Relaxed structures: CuSnO2

Sheets with different numbers of (001) layers were taken from layered CuSnO2, stacked as in the bulk. Indices refer to the conventional cell of the ordered crystal (P4mm). Each sheet stands free in vacuum, and its atoms and in-plane lattice relaxed.

A sheet of CuSnO2 (P4mm), 4 layers, relaxed in PBE+D3(BJ) (GPAW):
16
Lattice="3.8326 0 0 0 3.8326 0 0 0 26.9087" pbc="T T F"
Cu 1.916 1.916 6.234
O 1.916 0 6.587
O 0 1.916 6.587
Sn 0 0 7.769
Cu 1.916 1.916 10.524
O 1.916 0 10.897
O 0 1.916 10.897
Sn 0 0 12.081
Cu 1.916 1.916 14.802
O 1.916 0 15.175
O 0 1.916 15.175
Sn 0 0 16.361
Cu 1.916 1.916 19.116
O 1.916 0 19.504
O 0 1.916 19.504
Sn 0 0 20.683
